Relaxed structures: Mn3AgN

Biaxial strain was applied to Mn3AgN in the (001) plane. Positive strain is tensile. The atoms and the rest of the lattice relaxed, so that the only stress is the imposed one.

Mn3AgN (P-4m2), -2% biaxial strain in the (001) plane, spin-polarized, relaxed in PBEsol (VASP):
{"group": "P-4m2", "cell": {"a": 3.831, "c": 3.836}, "sites": [["Ag", "1a", 0, 0, 0], ["Mn", "1b", 0.5, 0.5, 0], ["Mn", "2g", 0, 0.5, 0.4804], ["N", "1c", 0.5, 0.5, 0.5]]}

Mn3AgN (P-4m2), -1% biaxial strain in the (001) plane, spin-polarized, relaxed in PBEsol (VASP):
{"group": "P-4m2", "cell": {"a": 3.871, "c": 3.812}, "sites": [["Ag", "1a", 0, 0, 0], ["Mn", "1b", 0.5, 0.5, 0], ["Mn", "2g", 0, 0.5, 0.481], ["N", "1c", 0.5, 0.5, 0.5]]}

Mn3AgN (P-4m2), +1% biaxial strain in the (001) plane, spin-polarized, relaxed in PBEsol (VASP):
{"group": "P-4m2", "cell": {"a": 3.949, "c": 3.769}, "sites": [["Ag", "1a", 0, 0, 0], ["Mn", "1b", 0.5, 0.5, 0], ["Mn", "2g", 0, 0.5, 0.482], ["N", "1c", 0.5, 0.5, 0.5]]}

Mn3AgN (P-4m2), +2% biaxial strain in the (001) plane, spin-polarized, relaxed in PBEsol (VASP):
{"group": "P-4m2", "cell": {"a": 3.988, "c": 3.75}, "sites": [["Ag", "1a", 0, 0, 0], ["Mn", "1b", 0.5, 0.5, 0], ["Mn", "2g", 0, 0.5, 0.4824], ["N", "1c", 0.5, 0.5, 0.5]]}

Mn3AgN (P-4m2), +2% biaxial strain in the (001) plane, other dimensions held, spin-polarized, relaxed in PBEsol (VASP):
{"group": "P-4m2", "cell": {"a": 3.988, "c": 3.79}, "sites": [["Ag", "1a", 0, 0, 0], ["Mn", "1b", 0.5, 0.5, 0], ["Mn", "2g", 0, 0.5, 0.4813], ["N", "1c", 0.5, 0.5, 0.5]]}
